Relaxed structures from a DFT study of interstitial H in SrBi2Ta2O9 (Cmc21)

They can include metastable forms and reference structures, such as a clean host or a free molecule. Learned potentials proposed many of the starting structures, and made any amorphous part.

A periodic cell (Bi16HO72Sr8Ta16, charge +1), relaxed in r2SCAN:
113
Lattice="0 0 -11.1166 0 11.1055 -5.5583 12.5713 -2.7764 0" pbc="T T T"
O 10.462 8.416 -15.517
O 1.715 8.393 -15.385
O 6.291 8.408 -15.135
O 12.559 3.919 -14.092
O 8.61 4.565 -14.063
O 3.936 7.283 -14.058
Ta 10.452 4.18 -14.001
Ta 2.054 6.944 -13.998
Sr 12.559 6.961 -13.977
Bi 4.886 9.343 -13.604
Bi 5.029 4.064 -13.478
Bi 7.546 6.795 -13.529
O 2.082 5.447 -12.755
O 10.433 8.236 -12.754
O 10.471 2.683 -12.745
O 1.687 2.705 -12.601
O 10.87 5.491 -12.609
O 1.669 8.259 -12.609
O 6.276 8.284 -12.352
O 6.306 2.71 -12.304
O 6.276 5.504 -12.31
O 3.96 3.831 -11.351
O 3.922 9.28 -11.351
O 8.616 1.017 -11.334
O -0.001 4.378 -11.272
O 8.608 6.563 -11.299
O 12.56 7.188 -11.29
Sr 0.004 1.392 -11.169
Ta 10.463 1.383 -11.219
Sr 12.556 4.144 -11.19
Ta 2.105 4.157 -11.221
Ta 10.469 6.929 -11.228
Ta 2.082 9.703 -11.215
Bi 7.556 -1.2 -10.76
Bi 5.063 1.556 -10.783
Bi 7.562 4.39 -10.717
Bi 5.025 7.141 -10.724
O 2.124 0.089 -9.959
O 10.437 2.859 -9.96
O 2.108 5.641 -9.968
O 10.446 8.413 -9.974
O 10.858 0.052 -9.834
O 1.78 2.822 -9.812
O 10.862 5.603 -9.835
O 1.678 8.38 -9.828
O 6.321 0.135 -9.647
O 6.302 2.864 -9.51
O 6.265 5.646 -9.511
O 6.326 8.413 -9.52
O 8.598 -0.982 -8.555
O 0.009 1.161 -8.509
O 12.558 3.911 -8.513
O 8.613 4.553 -8.537
O 3.941 7.334 -8.539
Ta 10.445 -1.364 -8.441
Ta 2.116 1.388 -8.425
O 4.011 1.651 -8.399
Sr 0.002 4.157 -8.414
Ta 10.47 4.184 -8.438
Sr 12.568 6.944 -8.415
Ta 2.089 6.955 -8.441
Bi 7.536 1.324 -8.047
Bi 7.552 6.803 -7.962
Bi 5.053 4.048 -7.948
Bi 4.987 9.553 -7.934
H 5.122 0.771 -7.599
O 2.089 -0.111 -7.188
O 10.428 2.681 -7.192
O 2.104 5.456 -7.193
O 10.449 8.234 -7.195
O 10.86 -0.064 -7.052
O 5.845 0.254 -7.076
O 1.722 2.713 -7.04
O 10.864 5.493 -7.046
O 1.688 8.263 -7.046
O 6.288 8.254 -6.775
O 6.354 2.806 -6.725
O 6.262 5.525 -6.748
O 8.582 0.974 -5.825
O 8.615 6.583 -5.761
O 3.943 9.356 -5.803
Sr 12.569 -1.387 -5.652
Ta 10.433 1.375 -5.673
O 12.548 1.623 -5.735
O 3.955 3.847 -5.727
Ta 2.089 4.162 -5.664
Ta 10.466 6.935 -5.658
O 12.568 7.189 -5.733
Ta 2.087 9.712 -5.665
Sr 12.559 4.15 -5.64
Bi 7.557 4.366 -5.18
Bi 5.057 7.073 -5.248
Bi 5.009 1.676 -5.108
Bi 7.615 -1.223 -5.015
O 2.127 0.082 -4.4
O 10.401 2.856 -4.405
O 2.084 5.644 -4.407
O 10.837 0.056 -4.281
O 1.705 2.827 -4.272
O 10.858 5.601 -4.277
O 6.274 0.128 -4.046
O 6.276 5.666 -3.988
O 6.337 2.904 -3.922
O 8.606 -1.066 -3.056
O 12.547 -1.628 -2.978
Ta 10.513 -1.384 -2.884
Ta 2.111 1.409 -2.881
Sr 12.558 1.394 -2.865
O 3.956 1.782 -2.945
Bi 7.524 1.278 -2.398
O 2.093 -0.091 -1.638
O 10.843 -0.071 -1.496
O 6.249 -0.059 -1.249

A periodic cell (Bi16HO72Sr8Ta16, charge -1), relaxed in r2SCAN:
113
Lattice="0 0 -11.1166 0 11.1055 -5.5583 12.5713 -2.7764 0" pbc="T T T"
O 10.482 8.423 -15.522
O 1.697 8.394 -15.395
O 6.311 8.409 -15.12
O 12.57 3.919 -14.073
O 8.617 4.528 -14.088
O 3.95 7.32 -14.092
Ta 10.458 4.181 -14.008
Ta 2.104 6.961 -14.014
Sr 0.007 9.733 -13.979
Bi 5.01 3.951 -13.552
Bi 7.513 6.767 -13.507
Bi 5.026 9.493 -13.494
O 10.442 2.686 -12.753
O 2.111 5.465 -12.762
O 10.456 8.236 -12.757
O 1.607 2.71 -12.633
O 10.878 5.487 -12.617
O 1.696 8.279 -12.616
O 6.317 2.67 -12.358
O 6.263 5.426 -12.277
O 6.334 8.249 -12.337
O 3.86 3.653 -11.488
O 8.638 6.536 -11.353
O 8.613 1.033 -11.324
O 12.545 1.624 -11.349
Ta 2.056 4.145 -11.256
O 12.557 7.193 -11.311
O 3.948 9.382 -11.339
Sr 12.556 -1.4 -11.201
Ta 10.46 1.379 -11.233
Sr 12.568 4.156 -11.215
Ta 10.484 6.932 -11.233
Ta 2.12 9.71 -11.232
Bi 5.038 1.549 -10.793
Bi 7.621 4.328 -10.792
Bi 7.525 -1.191 -10.743
Bi 4.996 6.877 -10.589
O 2.13 0.09 -9.969
O 10.48 2.864 -9.967
O 1.981 5.652 -9.995
O 10.426 8.404 -9.971
O 10.871 0.061 -9.837
O 1.667 2.84 -9.846
O 10.875 5.602 -9.836
O 1.691 8.389 -9.841
H 4.238 5.151 -9.695
O 6.271 0.114 -9.555
O 6.273 2.94 -9.625
O 6.488 5.675 -9.505
O 6.312 8.386 -9.488
O 3.939 1.849 -8.597
O 8.63 -1.009 -8.527
O 0.013 1.15 -8.522
Ta 2.11 1.416 -8.457
O 8.633 4.515 -8.521
O -0.001 6.707 -8.472
Ta 2.074 6.952 -8.451
O 3.929 7.365 -8.514
Ta 10.474 -1.369 -8.445
Sr 0.006 4.179 -8.417
Ta 10.469 4.177 -8.438
Sr 0.001 9.724 -8.421
Bi 5.048 4.109 -8.152
Bi 5.043 9.55 -8.008
Bi 7.569 1.21 -7.912
Bi 7.622 6.843 -7.919
O 2.121 -0.072 -7.195
O 10.449 2.672 -7.197
O 2.154 5.447 -7.21
O 10.441 8.224 -7.194
O 10.901 -0.066 -7.058
O 1.691 8.264 -7.052
O 1.718 2.725 -7.05
O 10.862 5.493 -7.043
O 6.266 -0.097 -6.768
O 6.297 5.561 -6.758
O 6.319 8.282 -6.759
O 6.398 2.658 -6.707
O 8.648 0.957 -5.8
O 12.562 1.64 -5.75
O 3.95 9.343 -5.78
Ta 10.488 1.372 -5.671
Ta 2.138 4.151 -5.664
O 8.634 6.586 -5.715
Ta 10.481 6.934 -5.657
Ta 2.115 9.713 -5.676
O 0.002 9.964 -5.741
Sr 0.011 1.381 -5.647
O 3.956 3.787 -5.632
Sr 0.003 6.934 -5.633
Bi 5.075 1.586 -5.275
Bi 7.498 -1.287 -5.199
Bi 7.509 4.336 -5.222
Bi 5.062 7.104 -5.224
O 2.097 0.086 -4.406
O 10.45 2.853 -4.408
O 2.094 5.655 -4.42
O 10.871 0.046 -4.278
O 1.668 2.83 -4.279
O 10.881 5.604 -4.273
O 6.261 0.075 -4.011
O 6.32 2.841 -3.986
O 6.251 5.631 -3.987
O 12.542 -1.658 -2.976
O 8.613 -1.027 -2.985
Ta 10.463 -1.38 -2.892
Ta 2.091 1.41 -2.896
Sr 12.551 1.405 -2.882
O 3.926 1.794 -2.948
Bi 7.54 1.205 -2.452
O 2.1 -0.089 -1.636
O 10.846 -0.071 -1.494
O 6.274 -0.077 -1.227

A periodic cell (Bi16HO72Sr8Ta16, charge +1), relaxed in HSE06:
113
Lattice="0 0 -11.1166 0 11.1055 -5.5583 12.5713 -2.7764 0" pbc="T T T"
O 10.49 8.384 -15.496
O 1.689 8.367 -15.424
O 6.253 8.476 -15.127
O 12.565 3.926 -14.104
O 8.655 4.544 -14.131
O 3.922 7.306 -14.119
Ta 10.495 4.168 -14.011
Sr 12.549 6.912 -14
Ta 2.073 6.954 -14.019
Bi 5.046 4.035 -13.476
Bi 7.568 6.755 -13.453
Bi 5.002 9.448 -13.474
O 10.506 2.706 -12.725
O 2.07 5.481 -12.742
O 10.484 8.265 -12.74
O 1.696 2.722 -12.631
O 10.882 5.501 -12.641
O 1.68 8.274 -12.644
O 6.281 2.646 -12.37
O 6.33 5.42 -12.336
O 6.265 8.185 -12.337
O 8.655 1.014 -11.354
O 3.94 3.823 -11.397
Sr 12.561 -1.394 -11.255
O 0.018 4.362 -11.27
O 8.658 6.573 -11.343
O 3.912 9.295 -11.347
O 0.011 9.964 -11.333
Ta 10.485 1.372 -11.229
Ta 2.102 4.163 -11.242
Sr 0 6.91 -11.219
Ta 10.498 6.931 -11.234
Ta 2.077 9.697 -11.226
Bi 5.09 1.597 -10.815
Bi 7.505 -1.175 -10.712
Bi 7.565 4.372 -10.667
Bi 5.021 7.138 -10.668
O 2.104 0.055 -9.954
O 2.109 5.614 -9.958
O 10.878 0.012 -9.857
O 10.482 2.823 -9.945
O 10.896 5.588 -9.873
O 1.677 8.365 -9.862
O 10.496 8.381 -9.947
O 1.794 2.799 -9.84
O 6.299 0.182 -9.6
O 6.242 2.945 -9.59
O 6.256 8.482 -9.56
O 6.321 5.702 -9.531
O 8.658 4.56 -8.567
O 3.919 7.335 -8.558
Ta 10.418 -1.372 -8.454
O 8.607 -1.031 -8.533
O 0.029 1.121 -8.528
Ta 1.931 1.367 -8.451
O 3.974 1.701 -8.463
Ta 10.495 4.183 -8.453
O 0.003 6.694 -8.537
Ta 2.074 6.953 -8.45
Sr 12.564 1.415 -8.448
Sr -0.001 9.737 -8.439
H 4.551 1.136 -7.943
Bi 7.533 1.227 -7.905
Bi 5.079 4.073 -7.922
Bi 7.573 6.795 -7.904
Bi 5.008 9.524 -7.919
O 2.131 -0.078 -7.19
O 10.479 2.714 -7.179
O 2.087 5.478 -7.187
O 10.472 8.272 -7.173
O 10.893 -0.058 -7.098
O 1.686 2.716 -7.079
O 10.892 5.512 -7.085
O 1.679 8.278 -7.08
O 6.242 -0.096 -6.822
O 6.253 2.667 -6.814
O 6.325 5.457 -6.78
O 6.273 8.223 -6.78
O 8.649 1.001 -5.816
O 12.561 1.621 -5.76
O 3.925 3.817 -5.779
O 8.657 6.569 -5.793
O 3.918 9.33 -5.802
O 0.001 9.966 -5.753
Ta 10.493 1.378 -5.683
Sr 12.57 4.145 -5.664
Ta 2.087 4.155 -5.678
Ta 10.499 6.935 -5.673
Ta 2.084 9.706 -5.679
Sr 12.553 -1.396 -5.628
Bi 7.508 -1.17 -5.152
Bi 5.016 1.635 -5.084
Bi 7.578 4.383 -5.117
Bi 5.039 7.13 -5.141
O 2.1 0.056 -4.4
O 10.463 2.82 -4.391
O 2.08 5.61 -4.398
O 10.876 0.035 -4.312
O 1.691 2.813 -4.309
O 10.878 5.583 -4.312
O 6.299 0.162 -4.005
O 6.293 2.935 -3.994
O 6.325 5.707 -4
O 8.64 -1.01 -3.029
O 0.004 1.154 -2.968
O 3.924 1.781 -3.011
Ta 10.478 -1.372 -2.9
Ta 2.083 1.404 -2.895
Sr 0.003 4.171 -2.884
Bi 7.56 1.204 -2.389
O 2.1 -0.071 -1.627
O 10.879 -0.044 -1.529
O 6.29 -0.095 -1.231

A periodic cell (Bi16HO72Sr8Ta16, net moment 1 μB), relaxed in HSE06:
113
Lattice="0 0 -11.1166 0 11.1055 -5.5583 12.5713 -2.7764 0" pbc="T T T"
O 10.48 8.397 -15.523
O 1.678 8.378 -15.424
O 6.251 8.49 -15.117
O 12.563 3.917 -14.106
O 8.66 4.581 -14.136
O 3.912 7.336 -14.126
Ta 10.495 4.182 -14.014
Ta 2.078 6.957 -14.017
Sr 12.566 6.956 -14.002
Bi 5.05 3.991 -13.468
Bi 7.541 6.776 -13.461
Bi 5.024 9.542 -13.453
O 10.46 2.706 -12.753
O 2.092 5.47 -12.761
O 10.482 8.257 -12.752
O 1.681 2.718 -12.643
O 10.889 5.503 -12.639
O 1.666 8.26 -12.635
O 6.274 2.655 -12.336
O 6.316 5.426 -12.341
O 6.253 8.2 -12.338
O 3.905 9.331 -11.358
O 8.65 1.009 -11.349
O 12.562 1.636 -11.333
O 3.914 3.781 -11.345
O 8.649 6.566 -11.348
O 12.564 7.182 -11.312
Sr 12.565 -1.397 -11.226
Ta 10.49 1.383 -11.237
Ta 2.079 4.155 -11.242
Sr 12.565 4.152 -11.214
Ta 10.487 6.934 -11.235
Ta 2.065 9.702 -11.238
Bi 7.535 -1.184 -10.685
Bi 5.019 1.591 -10.688
Bi 7.538 4.361 -10.687
Bi 5.021 7.139 -10.683
O 2.077 0.075 -9.989
O 10.478 2.844 -9.967
O 2.084 5.619 -9.972
O 10.475 8.398 -9.968
O 10.881 0.046 -9.866
O 1.659 2.825 -9.871
O 10.882 5.597 -9.865
O 1.677 8.373 -9.865
O 6.309 0.155 -9.554
O 6.256 2.931 -9.556
O 6.299 5.69 -9.555
O 6.259 8.469 -9.56
O 3.899 1.781 -8.655
O 8.648 -1.004 -8.558
O 0.001 1.152 -8.554
O 8.648 4.551 -8.57
O 3.914 7.324 -8.58
Ta 10.482 -1.369 -8.457
Ta 2.056 1.404 -8.466
O 12.569 3.919 -8.537
Ta 10.484 4.18 -8.455
Ta 2.079 6.951 -8.456
Sr 12.566 1.404 -8.44
Sr 12.568 6.951 -8.44
Bi 7.541 1.202 -7.902
Bi 5.046 4 -7.915
Bi 7.539 6.762 -7.908
Bi 5.042 9.544 -7.915
O 2.041 -0.119 -7.238
O 10.466 2.7 -7.195
O 2.104 5.47 -7.198
O 10.475 8.256 -7.194
O 10.89 -0.052 -7.083
O 1.68 2.723 -7.086
O 10.882 5.5 -7.082
O 1.682 8.271 -7.082
O 6.31 -0.129 -6.767
O 6.255 2.641 -6.787
O 6.312 5.423 -6.787
O 6.261 8.198 -6.782
H 3.691 1.149 -6.61
O 8.653 0.998 -5.787
O 12.566 1.637 -5.766
O 3.921 3.777 -5.764
O 8.651 6.57 -5.793
O 12.567 7.186 -5.777
O 3.918 9.339 -5.788
Sr 12.564 -1.399 -5.657
Ta 10.49 1.383 -5.677
Ta 2.088 4.156 -5.677
Sr -0.001 6.932 -5.662
Ta 10.493 6.937 -5.68
Ta 2.081 9.711 -5.685
Bi 7.55 -1.19 -5.122
Bi 5.065 1.613 -5.119
Bi 7.573 4.394 -5.11
Bi 5.025 7.154 -5.126
O 2.09 0.072 -4.429
O 10.465 2.846 -4.409
O 2.088 5.622 -4.414
O 10.889 0.046 -4.307
O 1.671 2.822 -4.31
O 10.891 5.599 -4.312
O 6.317 0.122 -3.978
O 6.315 2.963 -3.966
O 6.32 5.725 -4.003
O 8.654 -1.007 -3.01
O -0.001 1.139 -2.985
O 3.914 1.782 -3.022
Ta 10.49 -1.373 -2.899
Ta 2.08 1.402 -2.906
Sr 0 4.177 -2.885
Bi 7.549 1.211 -2.339
O 2.101 -0.086 -1.655
O 10.885 -0.049 -1.526
O 6.318 -0.138 -1.221

A periodic cell (Bi16HO72Sr8Ta16, charge -1), relaxed in HSE06:
113
Lattice="0 0 -11.1166 0 11.1055 -5.5583 12.5713 -2.7764 0" pbc="T T T"
O 10.488 8.393 -15.507
O 1.691 8.377 -15.403
O 6.256 8.489 -15.119
O 12.556 3.909 -14.114
O 8.657 4.583 -14.125
O 3.913 7.338 -14.106
Ta 10.498 4.183 -14.004
Ta 2.08 6.939 -13.989
Sr 0.004 9.743 -13.995
Bi 5.05 3.977 -13.524
Bi 7.547 6.771 -13.467
Bi 5.017 9.524 -13.468
O 2.087 5.455 -12.753
O 10.472 2.706 -12.738
O 10.475 8.254 -12.731
O 1.666 2.707 -12.623
O 10.892 5.501 -12.625
O 1.647 8.211 -12.594
O 6.316 2.682 -12.408
O 6.314 5.431 -12.349
O 6.249 8.196 -12.346
O 3.923 3.758 -11.367
O 8.646 6.569 -11.352
O 3.9 9.327 -11.368
O 8.661 0.993 -11.347
O 12.57 1.631 -11.31
O 12.55 7.174 -11.264
Ta 10.495 1.375 -11.229
Ta 2.087 4.126 -11.194
Sr 12.566 4.137 -11.189
Ta 10.489 6.932 -11.219
Ta 2.06 9.697 -11.238
Sr 0.049 1.381 -11.141
Bi 5.016 1.601 -10.763
Bi 7.57 -1.168 -10.679
Bi 7.55 4.36 -10.737
Bi 5.029 7.132 -10.693
O 10.475 2.836 -9.952
O 2.096 5.626 -9.962
O 10.463 8.396 -9.955
O 10.893 0.046 -9.854
O 2.13 0.07 -9.936
O 1.692 2.847 -9.822
O 10.868 5.591 -9.849
O 1.675 8.374 -9.844
O 6.32 0.156 -9.569
O 6.278 2.942 -9.623
O 6.309 5.678 -9.572
O 6.263 8.461 -9.566
O 3.955 1.871 -8.867
O 8.676 -0.985 -8.563
O 8.649 4.548 -8.561
O 3.926 7.306 -8.581
O 0 1.156 -8.502
O 12.565 3.922 -8.525
Ta 10.534 -1.371 -8.434
Sr 12.57 1.403 -8.44
Ta 10.484 4.175 -8.442
Ta 2.087 6.967 -8.441
Sr 0.01 9.721 -8.416
Ta 2.207 1.406 -8.302
Bi 5.058 3.993 -8.006
Bi 7.543 1.171 -7.93
Bi 7.55 6.735 -7.906
Bi 5.07 9.545 -7.934
O 1.949 -0.252 -7.281
O 10.458 2.7 -7.177
O 2.094 5.494 -7.17
O 10.483 8.248 -7.185
O 10.885 -0.043 -7.056
O 1.575 2.801 -7.093
O 10.889 5.5 -7.069
O 1.701 8.279 -7.068
O 6.199 2.607 -6.853
O 6.298 -0.132 -6.78
H 3.324 1.389 -6.846
O 6.32 5.393 -6.804
O 6.261 8.176 -6.79
O 8.645 0.992 -5.774
O 3.902 3.761 -5.774
O 8.659 6.576 -5.794
O 3.936 9.341 -5.769
Ta 10.487 1.39 -5.658
O 12.546 1.669 -5.712
Ta 2.075 4.163 -5.673
Ta 10.499 6.94 -5.667
O 0.011 9.965 -5.745
Sr 12.556 -1.401 -5.643
Sr 0.02 6.949 -5.65
Ta 2.104 9.738 -5.63
Bi 4.972 1.616 -5.238
Bi 7.548 -1.174 -5.121
Bi 7.557 4.372 -5.109
Bi 5.029 7.169 -5.142
O 2.113 0.075 -4.433
O 10.423 2.85 -4.39
O 2.095 5.619 -4.396
O 10.891 0.05 -4.287
O 1.67 2.819 -4.303
O 10.888 5.596 -4.303
O 6.309 0.112 -3.98
O 6.274 2.952 -4.035
O 6.324 5.724 -4.014
O 8.67 -1.01 -3.015
O 0.001 1.127 -2.995
O 3.905 1.808 -2.986
Ta 10.507 -1.376 -2.882
Ta 2.084 1.402 -2.891
Sr 0.015 4.176 -2.865
Bi 7.544 1.198 -2.411
O 2.103 -0.079 -1.633
O 10.906 -0.06 -1.506
O 6.364 -0.163 -1.258

A periodic cell (Bi16HO72Sr8Ta16, charge +1), relaxed in DD-RSH-CAM:
113
Lattice="0 0 -11.1166 0 11.1055 -5.5583 12.5713 -2.7764 0" pbc="T T T"
O 10.523 8.362 -15.486
O 1.68 8.352 -15.447
O 6.213 8.526 -15.131
O 12.566 3.938 -14.116
O 8.682 4.538 -14.149
O 3.896 7.306 -14.14
Ta 10.516 4.168 -14.017
Sr 12.549 6.915 -14.015
Ta 2.056 6.954 -14.025
Bi 5.047 4.028 -13.425
Bi 7.569 6.748 -13.398
Bi 5.001 9.444 -13.418
O 1.688 2.735 -12.657
O 10.542 2.727 -12.713
O 2.038 5.504 -12.728
O 10.89 5.513 -12.664
O 1.673 8.287 -12.667
O 10.516 8.286 -12.727
O 6.241 2.601 -12.377
O 6.367 5.377 -12.342
O 6.231 8.141 -12.34
O 8.684 1.017 -11.377
O 3.915 3.825 -11.417
O 8.683 6.578 -11.362
O 3.885 9.301 -11.365
Sr 12.562 -1.398 -11.272
O 0.019 4.349 -11.283
O 0.009 9.949 -11.343
Ta 10.506 1.371 -11.236
Ta 2.082 4.161 -11.249
Sr 0 6.907 -11.234
Ta 10.517 6.93 -11.24
Ta 2.058 9.695 -11.231
Bi 5.096 1.615 -10.768
Bi 7.507 -1.163 -10.659
Bi 7.569 4.388 -10.613
Bi 5.02 7.148 -10.612
O 2.067 0.03 -9.939
O 10.887 0 -9.88
O 1.785 2.781 -9.866
O 10.516 2.801 -9.934
O 2.075 5.588 -9.944
O 10.902 5.575 -9.894
O 1.668 8.351 -9.885
O 10.529 8.36 -9.936
O 6.343 0.232 -9.608
O 6.205 2.996 -9.603
O 6.219 8.527 -9.564
O 6.358 5.748 -9.535
O 8.637 -1.036 -8.557
O 8.684 4.553 -8.584
O 3.892 7.331 -8.578
Ta 10.441 -1.372 -8.462
O 0.024 1.133 -8.54
Ta 1.915 1.368 -8.458
Sr 12.562 1.419 -8.463
O 3.95 1.695 -8.479
Ta 10.514 4.182 -8.459
O 0.002 6.706 -8.55
Ta 2.055 6.953 -8.457
Sr -0.001 9.738 -8.454
H 4.512 1.154 -7.933
Bi 5.077 4.062 -7.866
Bi 5.007 9.516 -7.863
Bi 7.537 1.212 -7.848
Bi 7.573 6.785 -7.847
O 2.092 -0.052 -7.175
O 10.513 2.736 -7.165
O 2.051 5.502 -7.172
O 10.507 8.294 -7.161
O 10.898 -0.045 -7.121
O 1.675 2.73 -7.106
O 10.9 5.524 -7.107
O 1.671 8.291 -7.104
O 6.285 -0.145 -6.822
O 6.211 2.618 -6.826
O 6.361 5.414 -6.782
O 6.238 8.18 -6.782
O 8.675 1.008 -5.832
O 12.562 1.607 -5.771
O 3.899 3.819 -5.808
O 8.683 6.573 -5.811
O 3.891 9.334 -5.822
O 0 9.952 -5.765
Ta 10.512 1.377 -5.688
Ta 2.068 4.153 -5.685
Sr -0.001 6.918 -5.679
Ta 10.518 6.933 -5.679
Ta 2.064 9.704 -5.685
Sr 12.552 -1.401 -5.646
Bi 7.514 -1.164 -5.094
Bi 7.58 4.394 -5.06
Bi 5.037 7.142 -5.085
Bi 5.018 1.639 -5.034
O 2.064 0.031 -4.386
O 10.499 2.799 -4.379
O 2.049 5.585 -4.385
O 10.885 0.022 -4.334
O 1.684 2.799 -4.333
O 10.888 5.571 -4.333
O 6.339 0.206 -4.006
O 6.254 2.98 -4
O 6.361 5.752 -4.002
O 8.668 -1.013 -3.047
O 0.004 1.166 -2.982
O 3.898 1.773 -3.033
Ta 10.499 -1.372 -2.906
Ta 2.064 1.402 -2.902
Sr 0.005 4.173 -2.901
Bi 7.566 1.188 -2.334
O 2.064 -0.047 -1.612
O 10.89 -0.032 -1.552
O 6.325 -0.137 -1.232

A periodic cell (Bi16HO72Sr8Ta16, net moment 1 μB), relaxed in DD-RSH-CAM:
113
Lattice="0 0 -11.1166 0 11.1055 -5.5583 12.5713 -2.7764 0" pbc="T T T"
O 1.679 8.354 -15.466
O 10.509 8.361 -15.505
O 6.222 8.535 -15.118
O 8.69 4.568 -14.162
O 3.889 7.305 -14.16
O 12.564 3.938 -14.124
Ta 10.519 4.184 -14.026
Ta 2.062 6.957 -14.033
Sr 12.568 6.963 -14.03
Bi 5.055 4.006 -13.404
Bi 7.541 6.791 -13.39
Bi 5.034 9.564 -13.384
O 10.504 2.746 -12.733
O 2.049 5.511 -12.739
O 10.894 5.529 -12.679
O 1.664 8.29 -12.681
O 10.517 8.295 -12.731
O 6.242 2.628 -12.328
O 6.341 5.403 -12.341
O 6.227 8.176 -12.336
O 8.671 1.042 -11.382
O 3.89 3.804 -11.371
O 8.671 6.588 -11.376
O 3.876 9.351 -11.386
Sr 12.561 -1.405 -11.258
O 12.561 1.619 -11.346
Ta 2.06 4.155 -11.258
O 12.557 7.158 -11.324
Ta 2.043 9.7 -11.253
Ta 10.512 1.383 -11.248
Sr 12.566 4.149 -11.245
Ta 10.506 6.932 -11.246
Bi 7.53 -1.18 -10.617
Bi 5.026 1.598 -10.617
Bi 7.537 4.364 -10.617
Bi 5.027 7.138 -10.618
O 2.038 0.038 -9.967
O 2.042 5.585 -9.955
O 10.878 0.027 -9.908
O 1.657 2.803 -9.911
O 10.518 2.808 -9.946
O 10.881 5.574 -9.903
O 1.672 8.348 -9.907
O 10.513 8.361 -9.947
O 6.226 2.968 -9.553
O 6.331 5.735 -9.561
O 6.233 8.504 -9.558
O 6.336 0.192 -9.548
O 12.555 -1.603 -8.58
O 8.672 -1.015 -8.591
O 3.869 1.753 -8.645
O 12.567 3.937 -8.555
O 8.671 4.526 -8.6
O 3.889 7.303 -8.608
Ta 10.506 -1.371 -8.47
Ta 2.04 1.407 -8.489
Sr 12.564 1.41 -8.468
Ta 10.503 4.182 -8.468
Ta 2.058 6.951 -8.472
Sr 12.567 6.959 -8.472
Bi 7.55 1.202 -7.841
Bi 5.038 3.995 -7.838
Bi 7.529 6.768 -7.848
Bi 5.044 9.552 -7.848
O 1.981 -0.064 -7.208
O 10.51 2.74 -7.172
O 2.059 5.507 -7.178
O 10.521 8.297 -7.172
O 10.889 -0.026 -7.123
O 1.674 2.742 -7.126
O 10.884 5.526 -7.124
O 1.675 8.297 -7.125
O 6.349 -0.162 -6.769
O 6.229 2.607 -6.785
O 6.33 5.399 -6.785
O 6.237 8.176 -6.782
H 3.756 0.83 -6.355
O 8.675 1.021 -5.818
O 12.566 1.615 -5.783
O 3.894 3.782 -5.808
O 8.673 6.59 -5.823
O 12.565 7.168 -5.786
O 3.891 9.363 -5.828
Sr 12.564 -1.408 -5.692
Ta 10.508 1.381 -5.689
Ta 2.06 4.149 -5.694
Sr 12.569 4.148 -5.693
Ta 10.512 6.937 -5.692
Ta 2.059 9.708 -5.7
Bi 7.552 -1.193 -5.054
Bi 5.031 7.161 -5.061
Bi 5.097 1.634 -5.043
Bi 7.59 4.418 -5.046
O 2.034 0.027 -4.401
O 1.666 2.798 -4.351
O 10.51 2.809 -4.389
O 2.046 5.581 -4.396
O 10.892 5.579 -4.353
O 10.889 0.024 -4.346
O 6.341 0.156 -3.983
O 6.357 5.777 -4.004
O 6.312 3.028 -3.941
O 3.887 1.751 -3.066
O 12.568 -1.614 -3.002
O 8.677 -1.031 -3.038
Ta 10.509 -1.371 -2.912
Ta 2.056 1.401 -2.921
Sr -0.001 4.184 -2.914
Bi 7.547 1.22 -2.262
O 2.052 -0.042 -1.63
O 10.885 -0.022 -1.566
O 1.678 2.745 -1.568
O 6.337 -0.157 -1.214
